Relaxed structures: Nb3W

Shear strain was applied to Nb3W between [001] and [110]. The strain is the decrease of the right angle between them, in hundredths of a radian. Indices refer to the conventional cell of the ordered crystal (Pm-3n). Only the atoms relaxed in the strained cells.

Nb3W (Pm-3n), relaxed in vdW-DF3-opt2 (Quantum ESPRESSO):
{"group": "Pm-3n", "cell": {"a": 5.195}, "sites": [["Nb", "6c", 0, 0.5, 0.25], ["W", "2a", 0, 0, 0]]}

Nb3W (Pm-3n), relaxed in optB86b-vdW (VASP):
{"group": "Pm-3n", "cell": {"a": 5.215}, "sites": [["Nb", "6c", 0, 0.5, 0.25], ["W", "2a", 0, 0, 0]]}

Nb3W (Pm-3n), relaxed in optB88-vdW (CP2K):
{"group": "Pm-3n", "cell": {"a": 5.225}, "sites": [["Nb", "6c", 0, 0.5, 0.25], ["W", "2a", 0, 0, 0]]}

Nb3W (Pm-3n), +1.12% shear strain between [001] and [110], relaxed in r2SCAN (our DFT code):
{"group": "C2/c", "cell": {"a": 7.38, "b": 7.38, "c": 5.219, "beta": 90.64}, "sites": [["Nb", "4e", 0, 0.4987, 0.25], ["Nb", "8f", 0.125, 0.125, 0.0013], ["W", "4d", 0.25, 0.25, 0.5]]}

Nb3W (Pm-3n), +1.12% shear strain between [001] and [110], relaxed in PBEsol (our DFT code):
{"group": "C2/c", "cell": {"a": 7.318, "b": 7.318, "c": 5.175, "beta": 90.64}, "sites": [["Nb", "4e", 0, 0.499, 0.25], ["Nb", "8f", 0.125, 0.125, 0.001], ["W", "4d", 0.25, 0.25, 0.5]]}

Nb3W (Pm-3n), +1.12% shear strain between [001] and [110], relaxed in vdW-DF3-opt2 (Quantum ESPRESSO):
{"group": "C2/c", "cell": {"a": 7.346, "b": 7.346, "c": 5.195, "beta": 90.64}, "sites": [["Nb", "4e", 0, 0.499, 0.25], ["Nb", "8f", 0.125, 0.125, 0.001], ["W", "4d", 0.25, 0.25, 0.5]]}

Nb3W (Pm-3n), +1.12% shear strain between [001] and [110], relaxed in optB86b-vdW (VASP):
{"group": "C2/c", "cell": {"a": 7.376, "b": 7.376, "c": 5.215, "beta": 90.64}, "sites": [["Nb", "4e", 0, 0.4989, 0.25], ["Nb", "8f", 0.125, 0.125, 0.0011], ["W", "4d", 0.25, 0.25, 0.5]]}

Nb3W (Pm-3n), +1.12% shear strain between [001] and [110], relaxed in HSE06 (our DFT code):
{"group": "C2/c", "cell": {"a": 7.356, "b": 7.356, "c": 5.201, "beta": 90.64}, "sites": [["Nb", "4e", 0, 0.4978, 0.25], ["Nb", "8f", 0.1251, 0.125, 0.0022], ["W", "4d", 0.25, 0.25, 0.5]]}

Nb3W (Pm-3n), +1.12% shear strain between [001] and [110], relaxed in optB88-vdW (CP2K):
{"group": "C2/c", "cell": {"a": 7.389, "b": 7.389, "c": 5.225, "beta": 90.64}, "sites": [["Nb", "4e", 0, 0.4988, 0.25], ["Nb", "8f", 0.125, 0.125, 0.0013], ["W", "4d", 0.25, 0.25, 0.5]]}

Nb3W (Pm-3n), +2.25% shear strain between [001] and [110], relaxed in r2SCAN (our DFT code):
{"group": "C2/c", "cell": {"a": 7.381, "b": 7.38, "c": 5.219, "beta": 91.29}, "sites": [["Nb", "4e", 0, 0.0025, 0.25], ["Nb", "8f", 0.1251, 0.3751, 0.0025], ["W", "4d", 0.25, 0.25, 0.5]]}

Nb3W (Pm-3n), +2.25% shear strain between [001] and [110], relaxed in PBEsol (our DFT code):
{"group": "C2/c", "cell": {"a": 7.319, "b": 7.318, "c": 5.175, "beta": 91.29}, "sites": [["Nb", "4e", 0, 0.002, 0.25], ["Nb", "8f", 0.125, 0.375, 0.002], ["W", "4d", 0.25, 0.25, 0.5]]}

Nb3W (Pm-3n), +2.25% shear strain between [001] and [110], relaxed in vdW-DF3-opt2 (Quantum ESPRESSO):
{"group": "C2/c", "cell": {"a": 7.347, "b": 7.346, "c": 5.195, "beta": 91.29}, "sites": [["Nb", "4e", 0, 0.002, 0.25], ["Nb", "8f", 0.1251, 0.375, 0.002], ["W", "4d", 0.25, 0.25, 0.5]]}

Nb3W (Pm-3n), +2.25% shear strain between [001] and [110], relaxed in optB86b-vdW (VASP):
{"group": "C2/c", "cell": {"a": 7.376, "b": 7.376, "c": 5.216, "beta": 91.29}, "sites": [["Nb", "4e", 0, 0.0022, 0.25], ["Nb", "8f", 0.1251, 0.375, 0.0022], ["W", "4d", 0.25, 0.25, 0.5]]}

Nb3W (Pm-3n), +2.25% shear strain between [001] and [110], relaxed in HSE06 (our DFT code):
{"group": "C2/c", "cell": {"a": 7.356, "b": 7.356, "c": 5.202, "beta": 91.29}, "sites": [["Nb", "4e", 0, 0.0041, 0.25], ["Nb", "8f", 0.1253, 0.3751, 0.0042], ["W", "4d", 0.25, 0.25, 0.5]]}

Nb3W (Pm-3n), +2.25% shear strain between [001] and [110], relaxed in optB88-vdW (CP2K):
{"group": "C2/c", "cell": {"a": 7.39, "b": 7.389, "c": 5.225, "beta": 91.29}, "sites": [["Nb", "4e", 0, 0.0024, 0.25], ["Nb", "8f", 0.1251, 0.375, 0.0024], ["W", "4d", 0.25, 0.25, 0.5]]}

Nb3W (Pm-3n), +3.38% shear strain between [001] and [110], relaxed in r2SCAN (our DFT code):
{"group": "C2/c", "cell": {"a": 7.381, "b": 7.38, "c": 5.219, "beta": 91.94}, "sites": [["Nb", "4e", 0, 0.0037, 0.25], ["Nb", "8f", 0.1252, 0.3751, 0.0037], ["W", "4d", 0.25, 0.25, 0.5]]}

Nb3W (Pm-3n), +3.38% shear strain between [001] and [110], relaxed in PBEsol (our DFT code):
{"group": "C2/c", "cell": {"a": 7.319, "b": 7.318, "c": 5.176, "beta": 91.94}, "sites": [["Nb", "4e", 0, 0.0029, 0.25], ["Nb", "8f", 0.1251, 0.375, 0.0029], ["W", "4d", 0.25, 0.25, 0.5]]}

Nb3W (Pm-3n), +3.38% shear strain between [001] and [110], relaxed in vdW-DF3-opt2 (Quantum ESPRESSO):
{"group": "C2/c", "cell": {"a": 7.347, "b": 7.346, "c": 5.195, "beta": 91.94}, "sites": [["Nb", "4e", 0, 0.003, 0.25], ["Nb", "8f", 0.1251, 0.3751, 0.003], ["W", "4d", 0.25, 0.25, 0.5]]}

Nb3W (Pm-3n), +3.38% shear strain between [001] and [110], relaxed in optB86b-vdW (VASP):
{"group": "C2/c", "cell": {"a": 7.377, "b": 7.376, "c": 5.216, "beta": 91.94}, "sites": [["Nb", "4e", 0, 0.0032, 0.25], ["Nb", "8f", 0.1252, 0.3751, 0.0032], ["W", "4d", 0.25, 0.25, 0.5]]}

Nb3W (Pm-3n), +3.38% shear strain between [001] and [110], relaxed in HSE06 (our DFT code):
{"group": "C2/c", "cell": {"a": 7.357, "b": 7.356, "c": 5.202, "beta": 91.94}, "sites": [["Nb", "4e", 0, 0.0057, 0.25], ["Nb", "8f", 0.1255, 0.3752, 0.0057], ["W", "4d", 0.25, 0.25, 0.5]]}

Nb3W (Pm-3n), +3.38% shear strain between [001] and [110], relaxed in optB88-vdW (CP2K):
{"group": "C2/c", "cell": {"a": 7.39, "b": 7.389, "c": 5.226, "beta": 91.94}, "sites": [["Nb", "4e", 0, 0.0035, 0.25], ["Nb", "8f", 0.1252, 0.3751, 0.0035], ["W", "4d", 0.25, 0.25, 0.5]]}
